Sr3MnP3 (Cmce)

The starting structure is that of Sr3AlAs3 (Cmce), with Al replaced by Mn, and As replaced by P.

VASP relaxed the atoms and the lattice in PBE, with PBE PAW potentials (P, Mn_pv, Sr_sv), a 520 eV cutoff, Gaussian smearing of 0.1 eV and 5×5×2 k-points along the computed cell's own vectors. The spins are collinear and spin–orbit coupling is left out, so no moment has an orbital part. An atom's moment is the part within a sphere round it, so the atoms' moments needn't add up to the cell's. In a test, such moments on V to Ni lay typically 0.2 to 0.4 μB from measured ordered moments. In a test, a search of spin orders like the one below ended with antiparallel spins for three in four known antiferromagnets, and with parallel ones for seven in eight ferromagnets.

Computing times, on virtual CPUs of a shared server
Method | k-points | Work | Runs | Total CPU time
PBE (VASP) | 5×5×2 | 1 cell of 28 atoms, relaxed | 9 | 18 h
A total includes any relaxation, mostly from another method's geometry, and further runs for band edges, spin states, other properties or references, whose cells and meshes can differ.

The PBE formation energy is against the pure elements, each relaxed by the same method, and has no fitted corrections. In a test on known compounds, such values lay typically 0.05 eV per atom from measured enthalpies, and over 0.18 in one case of ten. It doesn't show whether the crystal is stable against other compounds.

Property | Method and value
Net spin moment of the 28-atom cell | PBE gives 0.01 μB
Formation energy | PBE gives −0.928 eV/atom
Volume | PBE gives 26.33 Å³ per atom

In PBE the state given has antiparallel spins that cancel, and no gap or one of under 0.1 eV. Its spins started with sizes of 4 μB on Mn. The crystal was first relaxed from a start with parallel spins, and two other patterns of signs were then tried at that geometry. The lower lay 4 meV per atom of Mn below the first state, so it was relaxed in its turn and is the one given. The first had parallel spins, with a net moment of 15.98 μB for this cell. So small a difference leaves the true order open. The relaxation kept the symmetry of the atoms and their starting spins. Any distortions of under 0.02 Å were then averaged out.

The crystal is orthorhombic (Cmce). Its 28-atom cell in JSON:
{"lattice_angstrom": [[9.2903, -3.2199, 0.0], [9.2903, 3.2199, 0.0], [0.0, 0.0, 12.3232]], "species": ["P", "P", "P", "P", "P", "P", "P", "P", "P", "P", "P", "P", "Mn", "Mn", "Mn", "Mn", "Sr", "Sr", "Sr", "Sr", "Sr", "Sr", "Sr", "Sr", "Sr", "Sr", "Sr", "Sr"], "fractional": [[0.7841, 0.2159, 0.0934], [0.2159, 0.7841, 0.9066], [0.7159, 0.2841, 0.5934], [0.2841, 0.7159, 0.4066], [0.3405, 0.9712, 0.1155], [0.9712, 0.3405, 0.8845], [0.4712, 0.8405, 0.6155], [0.8405, 0.4712, 0.3845], [0.6595, 0.0288, 0.8845], [0.0288, 0.6595, 0.1155], [0.5288, 0.1595, 0.3845], [0.1595, 0.5288, 0.6155], [0.9223, 0.9223, 0.0], [0.4223, 0.4223, 0.5], [0.0777, 0.0777, 0.0], [0.5777, 0.5777, 0.5], [0.8319, 0.1681, 0.3407], [0.1681, 0.8319, 0.6593], [0.6681, 0.3319, 0.8407], [0.3319, 0.6681, 0.1593], [0.513, 0.1355, 0.1303], [0.1355, 0.513, 0.8697], [0.6355, 0.013, 0.6303], [0.013, 0.6355, 0.3697], [0.487, 0.8645, 0.8697], [0.8645, 0.487, 0.1303], [0.3645, 0.987, 0.3697], [0.987, 0.3645, 0.6303]]}

Spin moments in μB, in the same order of atoms:
PBE: 0.00 0.00 0.00 0.00 −0.02 −0.02 0.02 0.02 0.02 0.02 −0.02 −0.02 −2.88 2.88 2.88 −2.88 0.00 0.00 0.00 0.00 0.00 0.00 0.00 0.00 0.00 0.00 0.00 0.00